Relaxed structures: Mo4SSe4Te3

In Mo4SSe4Te3, every Mo atom was replaced by Ti, Zr or Sn. Each began in the structure of Mo4SSe4Te3, and the atoms and the lattice relaxed within its symmetry.

Sn4SSe4Te3 (Pm), held on the lattice of Mo4SSe4Te3, relaxed in rVV10:
{"group": "Pm", "cell": {"a": 5.906, "b": 3.426, "c": 13.636, "beta": 91.62}, "sites": [["S", "1b", 0.1009, 0.5, 0.3679], ["Se", "1a", 0.1804, 0, 0.8735], ["Se", "1a", 0.5434, 0, 0.0419], ["Se", "1b", 0.1911, 0.5, 0.1183], ["Se", "1b", 0.9018, 0.5, 0.638], ["Sn", "1a", 0.3565, 0, 0.2751], ["Sn", "1a", 0.7583, 0, 0.7728], ["Sn", "1b", 0.3296, 0.5, 0.7308], ["Sn", "1b", 0.8099, 0.5, 0.2231], ["Te", "1a", 0.3032, 0, 0.545], ["Te", "1a", 0.698, 0, 0.4489], ["Te", "1b", 0.8269, 0.5, 0.9646]]}
